CsK2I3 (P-3m1)

CsK2I3 was modelled from RbK2I3 (P-3m1) by replacing Rb by Cs.

How was it computed?
We optimised the atoms and lattice with plane-wave r2SCAN in our DFT code, keeping the symmetry. We then ran the hybrid HSE06 (VASP) on the result. For comparison we relaxed it with PBEsol (our DFT code).

Computing times, on virtual CPUs of a shared AMD EPYC server
Method | k-points | One run
r2SCAN (our DFT code) | 6×6×2 | 25 s on 1 CPU
PBEsol (our DFT code) | 6×6×2 | 14 s on 1 CPU
SCAN (GPAW) | 6×6×2 | not given
HSE06 (VASP) | 3×3×1 | not given
DSH (VASP) | 3×3×1 | not given
HSE06+BSE (VASP) | 6×6×2 | not given
One run is the wall time to compute the 6-atom cell from scratch, at fixed geometry with those k-points, plus any analysis of its bands, orbitals and charges, which differs between methods. One run of DSH (VASP) leaves out the run for its permittivity. The time of a method with +BSE in its name includes its semilocal bands and screening, but not the run whose gap it borrows.

Spin-orbit coupling is left out of the properties listed below, though the crystal holds I. The formation energy's elemental references include the I2 molecule.

What does the calculation predict?
Property | Method and value
Band gap (eV) | r2SCAN gives 4.46, HSE06 gives 4.84, PBEsol gives 3.82
Formation energy (eV/atom) | r2SCAN gives −1.844, PBEsol gives −1.649
Volume per atom (Å³) | r2SCAN gives 49.03, PBEsol gives 46.93
Mean static permittivity | r2SCAN gives 5.1, PBEsol gives 5.6
Bulk modulus (GPa) | PBEsol gives 11
Harmonic-mean electron mass (m_e) | r2SCAN gives 0.352, PBEsol gives 0.326

In r2SCAN the gap is direct; the valence edge is mainly I p; the conduction edge is mainly K s and I s. The hybrid DSH in the program VASP disagrees on the band gap, giving 6.57 eV. Excitons were added by the Bethe-Salpeter equation (HSE06+BSE, in VASP), on PBEsol bands moved rigidly to the gap of HSE06. The equation's k-mesh and limited bands can put its refractive index 5% off, or 10% near the absorption edge. HSE06's gap is often 1 to 3 eV too narrow in a wide-gap crystal, and about 1 eV in a thin film, which puts the excitons too low by as much, and an index up to 15% too high. In HSE06+BSE, the mean refractive index at 589 nm is 1.93.

What is known of its stability?
At 0 K, r2SCAN finds no imaginary vibration at the zone centre.

Where are the atoms?
The crystal is trigonal (P-3m1). Its primitive cell in extended XYZ format, in Å:
6
Lattice="5.1551 0 0 -2.5775 4.4644 0 0 0 12.7814" pbc="T T T"
K 0 2.976 4.406
K 2.578 1.488 8.375
Cs 0 0 0
I 0 0 6.391
I 0 2.976 10.354
I 2.578 1.488 2.428

Cs has 6 I at 3.84 Å; K has 6 I at 3.57 to 3.58 Å.